Relaxed structures: BaCu2Ga

Films of BaCu2Ga with (11-20) faces were cut to different thicknesses. Each has the bulk's composition, and bare surfaces. Indices refer to the conventional cell of the ordered crystal (R-3m). The in-plane lattice was held at the bulk's, and all atoms relaxed.

BaCu2Ga (R-3m), relaxed in PBE (GPAW):
{"group": "R-3m", "cell": {"a": 4.341, "c": 17.16}, "sites": [["Ba", "3a", 0, 0, 0], ["Cu", "6c", 0, 0, 0.1868], ["Ga", "3b", 0, 0, 0.5]]}

The (11-20) surface of BaCu2Ga (R-3m), 4.3 Å film, relaxed in PBE (GPAW):
8
Lattice="6.2453 0.0065 0 -3.0249 6.884 0 0 0 15.1658" pbc="T T F"
Ba -1.512 3.442 6.353
Ga 3.123 0.003 6.458
Cu 1.711 2.14 6.603
Cu 1.509 4.75 6.603
Cu 3.022 1.308 8.562
Cu 0.199 5.582 8.562
Ga 1.61 3.445 8.708
Ba 0 0 8.813

The (11-20) surface of BaCu2Ga (R-3m), 6.5 Å film, relaxed in PBE (GPAW):
12
Lattice="6.2453 0.0065 0 -3.0249 6.884 0 0 0 17.3317" pbc="T T F"
Ba -1.512 3.442 6.224
Ga 3.123 0.003 6.545
Cu 1.848 2.178 6.574
Cu 1.372 4.712 6.574
Ba 0 0 8.666
Cu 3.125 1.382 8.666
Ga 1.61 3.445 8.666
Cu 0.095 5.509 8.666
Ga 3.123 0.003 10.787
Cu 1.848 2.178 10.758
Cu 1.372 4.712 10.758
Ba -1.512 3.442 11.108

The (11-20) surface of BaCu2Ga (R-3m), 8.7 Å film, relaxed in PBE (GPAW):
16
Lattice="6.2453 0.0065 0 -3.0249 6.884 0 0 0 19.4975" pbc="T T F"
Ba -1.512 3.442 6.171
Ga 3.123 0.003 6.498
Cu 1.861 2.175 6.606
Cu 1.359 4.716 6.606
Ba 0 0 8.595
Cu 3.025 1.326 8.677
Ga 1.61 3.445 8.702
Cu 0.195 5.564 8.677
Ga 3.123 0.003 10.795
Cu 1.708 2.122 10.821
Cu 1.513 4.768 10.821
Ba -1.512 3.442 10.903
Cu 2.871 1.274 12.891
Cu 0.349 5.617 12.891
Ga 1.61 3.445 13
Ba 0 0 13.326
